Relaxed structures: CsAgCl2

The outermost plane of Ag on both faces of a (001) film of CsAgCl2 was replaced by Na, Cu or Au. The film has 16 atoms in its cell. They relaxed, at the in-plane lattice that an earlier step gave it.

A (001) film of CsAgCl2, about 11 Å thick, relaxed in PBEsol (VASP):
16
Lattice="9.6863 0.0033 0 -0.9842 4.2507 0 0 0 21.3075" pbc="T T F"
Cl 4.49 3.279 6.324
Cl 1.232 0.285 6.59
Ag 3.637 0.842 6.581
Cs 7.722 1.788 6.619
Ag 5.029 3.404 9.114
Cl 4.251 0.984 9.268
Cs 1.163 2.509 9.269
Cl 7.433 3.96 9.277
Cl 1.269 0.294 12.031
Cs 7.539 1.746 12.038
Cl 4.451 3.27 12.039
Ag 3.674 0.851 12.194
Cs 0.981 2.466 14.689
Ag 5.066 3.412 14.726
Cl 7.471 3.969 14.717
Cl 4.212 0.975 14.984

A (001) film of CsAgCl2, about 11 Å thick, relaxed in PBEsol+D3 (SIESTA):
16
Lattice="9.6863 0.0033 0 -0.9842 4.2507 0 0 0 21.3075" pbc="T T F"
Cl 4.528 3.288 6.384
Cl 1.213 0.281 6.65
Ag 3.636 0.842 6.674
Cs 7.761 1.797 6.665
Ag 5.056 3.41 9.119
Cl 4.25 0.984 9.33
Cs 1.181 2.513 9.318
Cl 7.486 3.972 9.298
Cl 1.216 0.282 12.009
Cs 7.521 1.741 11.989
Cl 4.452 3.27 11.978
Ag 3.647 0.844 12.189
Cs 0.941 2.457 14.642
Ag 5.067 3.412 14.633
Cl 7.489 3.973 14.658
Cl 4.174 0.966 14.923

A (001) film of CsAgCl2, about 11 Å thick, with Na for the outermost Ag, relaxed in PBEsol (VASP):
16
Lattice="9.6863 0.0033 0 -0.9842 4.2507 0 0 0 21.6666" pbc="T T F"
Cl 5.184 3.44 6.09
Na 4.157 0.962 6.541
Cs 8.344 1.932 6.734
Cl 1.646 0.381 6.916
Ag 5.332 3.474 8.71
Cl 4.665 1.08 9.274
Cl 7.652 4.011 9.401
Cs 1.496 2.586 9.732
Cs 7.206 1.668 11.935
Cl 1.05 0.243 12.266
Cl 4.037 3.174 12.393
Ag 3.37 0.78 12.957
Cl 7.057 3.873 14.751
Cs 0.359 2.322 14.933
Na 4.545 3.292 15.125
Cl 3.518 0.815 15.577

A (001) film of CsAgCl2, about 11 Å thick, with Na for the outermost Ag, relaxed in PBEsol+D3 (SIESTA):
16
Lattice="9.6863 0.0033 0 -0.9842 4.2507 0 0 0 21.6666" pbc="T T F"
Cl 5.131 3.427 6.252
Na 4.097 0.949 6.653
Cs 8.285 1.918 6.768
Cl 1.58 0.366 6.961
Ag 5.264 3.458 8.945
Cl 4.545 1.052 9.414
Cl 7.658 4.012 9.417
Cs 1.396 2.563 9.723
Cs 7.306 1.691 11.943
Cl 1.044 0.242 12.249
Cl 4.157 3.202 12.252
Ag 3.438 0.796 12.722
Cl 7.123 3.888 14.706
Cs 0.418 2.336 14.899
Na 4.605 3.306 15.014
Cl 3.572 0.827 15.415

A (001) film of CsAgCl2, about 11 Å thick, with Cu for the outermost Ag, relaxed in PBEsol (VASP):
16
Lattice="9.6863 0.0033 0 -0.9842 4.2507 0 0 0 21.6666" pbc="T T F"
Cl 4.115 3.192 6.734
Cl 1.391 0.322 6.818
Cs 7.599 1.759 6.843
Cu 3.548 0.821 7.128
Ag 5.039 3.406 9.341
Cl 4.225 0.978 9.439
Cs 1.157 2.507 9.428
Cl 7.439 3.962 9.425
Cl 1.263 0.292 12.242
Cs 7.545 1.747 12.238
Cl 4.477 3.276 12.227
Ag 3.663 0.848 12.325
Cu 5.154 3.433 14.539
Cs 1.103 2.495 14.824
Cl 7.311 3.932 14.848
Cl 4.587 1.062 14.932

A (001) film of CsAgCl2, about 11 Å thick, with Cu for the outermost Ag, relaxed in PBEsol+D3 (SIESTA):
16
Lattice="9.6863 0.0033 0 -0.9842 4.2507 0 0 0 21.6666" pbc="T T F"
Cl 4.191 3.21 6.73
Cl 1.447 0.335 6.911
Cs 7.734 1.791 6.869
Cu 3.652 0.846 7.207
Ag 5.08 3.415 9.269
Cl 7.508 3.978 9.427
Cl 4.266 0.988 9.518
Cs 1.219 2.521 9.51
Cl 4.436 3.266 12.149
Cl 1.194 0.277 12.239
Cs 7.484 1.733 12.156
Ag 3.622 0.839 12.398
Cu 5.05 3.408 14.46
Cs 0.968 2.463 14.798
Cl 7.255 3.919 14.756
Cl 4.511 1.044 14.936

A (001) film of CsAgCl2, about 11 Å thick, with Au for the outermost Ag, relaxed in PBEsol (VASP):
16
Lattice="9.6863 0.0033 0 -0.9842 4.2507 0 0 0 21.6666" pbc="T T F"
Cl 3.693 3.094 6.181
Au 3.031 0.702 6.32
Cl 0.666 0.154 6.622
Cs 7.012 1.624 6.947
Cs 1.021 2.476 9.129
Cl 4.265 0.988 9.211
Cl 7.292 3.928 9.575
Ag 4.909 3.376 9.821
Ag 3.794 0.878 11.846
Cl 1.41 0.326 12.091
Cs 7.681 1.778 12.537
Cl 4.437 3.267 12.456
Cs 1.69 2.631 14.719
Cl 8.037 4.1 15.044
Au 5.671 3.552 15.346
Cl 5.01 1.16 15.486
